Relaxed structures: SnGeSeTe

Hydrostatic pressure was applied to SnGeSeTe. The atoms and the lattice relaxed at each pressure.

SnGeSeTe (P4mm), relaxed in LDA (GPAW):
{"group": "P4mm", "cell": {"a": 4.15, "c": 6.086}, "sites": [["Ge", "1b", 0.5, 0.5, 0.0355], ["Se", "1b", 0.5, 0.5, 0.4551], ["Sn", "1a", 0, 0, 0.489], ["Te", "1a", 0, 0, 0.9784]]}

SnGeSeTe (P4mm), relaxed in SOGGA11 (VASP):
{"group": "P4mm", "cell": {"a": 4.144, "c": 6.016}, "sites": [["Ge", "1b", 0.5, 0.5, 0.0223], ["Se", "1b", 0.5, 0.5, 0.4678], ["Sn", "1a", 0, 0, 0.4863], ["Te", "1a", 0, 0, 0.9816]]}

SnGeSeTe (P4mm), relaxed in HSE06 (our DFT code) (doubtful: the cell's symmetry or starting geometry may have kept it from a lower structure):
{"group": "P4mm", "cell": {"a": 4.243, "c": 6.243}, "sites": [["Ge", "1b", 0.5, 0.5, 0.0401], ["Se", "1b", 0.5, 0.5, 0.4489], ["Sn", "1a", 0, 0, 0.4888], ["Te", "1a", 0, 0, 0.9803]]}

SnGeSeTe (P4mm), relaxed in HSE12s (our DFT code) (doubtful: the cell's symmetry or starting geometry may have kept it from a lower structure):
{"group": "P4mm", "cell": {"a": 4.241, "c": 6.234}, "sites": [["Ge", "1b", 0.5, 0.5, 0.0401], ["Se", "1b", 0.5, 0.5, 0.4483], ["Sn", "1a", 0, 0, 0.4887], ["Te", "1a", 0, 0, 0.9809]]}

SnGeSeTe (P4mm), relaxed in WC (SIESTA):
{"group": "P4mm", "cell": {"a": 4.224, "c": 6.191}, "sites": [["Ge", "1b", 0.5, 0.5, 0.0335], ["Se", "1b", 0.5, 0.5, 0.4553], ["Sn", "1a", 0, 0, 0.4909], ["Te", "1a", 0, 0, 0.9783]]}

SnGeSeTe (P4mm), at 1.5 GPa, relaxed in PBEsol (our DFT code):
{"group": "P4mm", "cell": {"a": 4.156, "c": 6.083}, "sites": [["Ge", "1b", 0.5, 0.5, 0.0351], ["Se", "1b", 0.5, 0.5, 0.4571], ["Sn", "1a", 0, 0, 0.4873], ["Te", "1a", 0, 0, 0.9785]]}

SnGeSeTe (P4mm), at 1.5 GPa, relaxed in LDA (GPAW):
{"group": "P4mm", "cell": {"a": 4.113, "c": 6.011}, "sites": [["Ge", "1b", 0.5, 0.5, 0.0324], ["Se", "1b", 0.5, 0.5, 0.4584], ["Sn", "1a", 0, 0, 0.4879], ["Te", "1a", 0, 0, 0.9793]]}

SnGeSeTe (P4mm), at 1.5 GPa, relaxed in r2SCAN (VASP) (doubtful: the cell's symmetry or starting geometry may have kept it from a lower structure):
{"group": "P4mm", "cell": {"a": 4.207, "c": 6.168}, "sites": [["Ge", "1b", 0.5, 0.5, 0.0383], ["Se", "1b", 0.5, 0.5, 0.4513], ["Sn", "1a", 0, 0, 0.4893], ["Te", "1a", 0, 0, 0.9792]]}

SnGeSeTe (P4mm), at 1.5 GPa, relaxed in HSE06 (our DFT code) (doubtful: the cell's symmetry or starting geometry may have kept it from a lower structure):
{"group": "P4mm", "cell": {"a": 4.203, "c": 6.153}, "sites": [["Ge", "1b", 0.5, 0.5, 0.0369], ["Se", "1b", 0.5, 0.5, 0.4522], ["Sn", "1a", 0, 0, 0.489], ["Te", "1a", 0, 0, 0.9799]]}

SnGeSeTe (P4mm), at 1.5 GPa, relaxed in HSE12s (our DFT code) (doubtful: the cell's symmetry or starting geometry may have kept it from a lower structure):
{"group": "P4mm", "cell": {"a": 4.201, "c": 6.147}, "sites": [["Ge", "1b", 0.5, 0.5, 0.0369], ["Se", "1b", 0.5, 0.5, 0.4514], ["Sn", "1a", 0, 0, 0.4891], ["Te", "1a", 0, 0, 0.9806]]}

SnGeSeTe (P4mm), at 1.5 GPa, relaxed in WC (SIESTA):
{"group": "P4mm", "cell": {"a": 4.19, "c": 6.109}, "sites": [["Ge", "1b", 0.5, 0.5, 0.0305], ["Se", "1b", 0.5, 0.5, 0.4588], ["Sn", "1a", 0, 0, 0.4901], ["Te", "1a", 0, 0, 0.9786]]}

SnGeSeTe (started in P4mm), at 3 GPa, relaxed in PBEsol (our DFT code):
{"group": "Pm", "cell": {"a": 4.121, "b": 4.12, "c": 6.009, "beta": 90.02}, "sites": [["Ge", "1a", 0.0207, 0, 0.0318], ["Se", "1a", 0.0213, 0, 0.4602], ["Sn", "1b", 0.521, 0.5, 0.4868], ["Te", "1b", 0.521, 0.5, 0.9792]]}

SnGeSeTe (P4mm), at 3 GPa, relaxed in LDA (GPAW):
{"group": "P4mm", "cell": {"a": 4.084, "c": 5.943}, "sites": [["Ge", "1b", 0.5, 0.5, 0.0288], ["Se", "1b", 0.5, 0.5, 0.4614], ["Sn", "1a", 0, 0, 0.4882], ["Te", "1a", 0, 0, 0.9797]]}

SnGeSeTe (started in P4mm), at 3 GPa, relaxed in WC (SIESTA):
{"group": "Pm", "cell": {"a": 4.155, "b": 4.156, "c": 6.04, "beta": 90.03}, "sites": [["Ge", "1a", 0.0208, 0, 0.0275], ["Se", "1a", 0.0212, 0, 0.462], ["Sn", "1b", 0.5209, 0.5, 0.4895], ["Te", "1b", 0.5211, 0.5, 0.979]]}

SnGeSeTe (started in P4mm), at 4.5 GPa, relaxed in PBEsol (our DFT code):
{"group": "Pm", "cell": {"a": 4.091, "b": 4.091, "c": 5.949, "beta": 90.01}, "sites": [["Ge", "1a", 0.0209, 0, 0.0288], ["Se", "1a", 0.0211, 0, 0.4631], ["Sn", "1b", 0.5211, 0.5, 0.4867], ["Te", "1b", 0.5209, 0.5, 0.9794]]}

SnGeSeTe (started in P4mm), at 4.5 GPa, relaxed in LDA (GPAW):
{"group": "Pm", "cell": {"a": 4.055, "b": 4.056, "c": 5.887, "beta": 90.02}, "sites": [["Ge", "1a", 0.021, 0, 0.026], ["Se", "1a", 0.0213, 0, 0.4641], ["Sn", "1b", 0.5206, 0.5, 0.4879], ["Te", "1b", 0.5211, 0.5, 0.98]]}

SnGeSeTe (started in P4mm), at 4.5 GPa, relaxed in WC (SIESTA):
{"group": "Pm", "cell": {"a": 4.128, "b": 4.129, "c": 5.979, "beta": 90.03}, "sites": [["Ge", "1a", 0.0203, 0, 0.0247], ["Se", "1a", 0.0211, 0, 0.4651], ["Sn", "1b", 0.5222, 0.5, 0.4889], ["Te", "1b", 0.5204, 0.5, 0.9793]]}
